Computed properties of LiHfIrGe (F-43m)

LiHfIrGe was derived from LiHfIrSi (F-43m) by replacing Si by Ge.

VASP relaxed the cell in r2SCAN, with PBE PAW potentials (Li_sv, Ge_d, Hf_pv, Ir), a 520 eV cutoff, Gaussian smearing of 0.02 eV. That geometry also served for the hybrid HSE06 (VASP).

Computing times, on virtual CPUs of a shared Intel Xeon server
Method | k-points | One run
r2SCAN (VASP) | 8×8×8 | not given
MS2 (GPAW) | 8×8×8 | 55 s on 2 CPUs
HLE17 (VASP) | 8×8×8 | not given
DD-r2SCANH (VASP) | 5×5×5 | not given
HSE06 (VASP) | 5×5×5 | not given
RPA@r2SCAN (VASP) | n/a | not given
One run is the wall time to compute the 4-atom cell from scratch, at fixed geometry with those k-points, plus any analysis of its bands, orbitals and charges, which differs between methods. One run of DD-r2SCANH (VASP) leaves out the run for its permittivity. The RPA's time for a cell covers about twenty starts of its program, on the primitive cell and several k-meshes, which count as one run.

Spin-orbit coupling is left out of the gap, though the crystal holds Ir. A mobility here is the drift mobility that phonons alone allow, with no impurities, defects or alloy disorder; a Hall mobility can be 0.6 to 2 times that. It is from the Boltzmann equation at the r2SCAN geometry, with bands fitted to a separate HSE06 run and spin–orbit coupling added. The phonons and couplings are PBEsol's, as the program for them takes no meta-GGA. The phonons are adjusted to match the speeds of sound and zone-centre vibrations of r2SCAN (VASP), and PBEsol's permittivity is lowered by a rule tuned to measured ones. In tests with r2SCAN the mobility was 0.7 to 1.2 times the highest measured one for the purest crystals (Si, Ge, GaAs and InP). Across 33 crystals this ratio was typically 1.3, as it was with PBEsol, and between 0.8 and 5 in four cases out of five. A change of under about 10% can be numerical.

Property | r2SCAN | HSE06
Band gap (eV) | 1.48 | 1.99
Formation energy (eV/atom) | −0.836 | n/a
Volume per atom (Å³) | 14.97 | n/a
Electron mobility at 300 K (mean over directions), in cm²/(V s) | 69 | n/a

In r2SCAN the gap is indirect; the valence edge is mainly Ir d and Hf d; the conduction edge is mainly Ge s, Hf s and Ir s.

At 0 K, r2SCAN finds no imaginary vibration at the zone centre. The RPA's numerical error is about 5 meV per atom in a crystal with a clear gap and 15 in one without, or at times three times that, so it doesn't resolve smaller differences. In RPA@r2SCAN (VASP), at the r2SCAN geometry, this crystal's formation energy from the elements is −0.750 eV/atom.

data_LiHfIrGe
_symmetry_space_group_name_H-M 'F-43m'
_symmetry_Int_Tables_number 216
_cell_length_a 6.21
_cell_length_b 6.21
_cell_length_c 6.21
_cell_angle_alpha 90
_cell_angle_beta 90
_cell_angle_gamma 90
loop_
_atom_site_label
_atom_site_fract_x
_atom_site_fract_y
_atom_site_fract_z
Li1 0 0 0
Ge1 0.25 0.25 0.75
Hf1 0.25 0.25 0.25
Ir1 0 0 0.5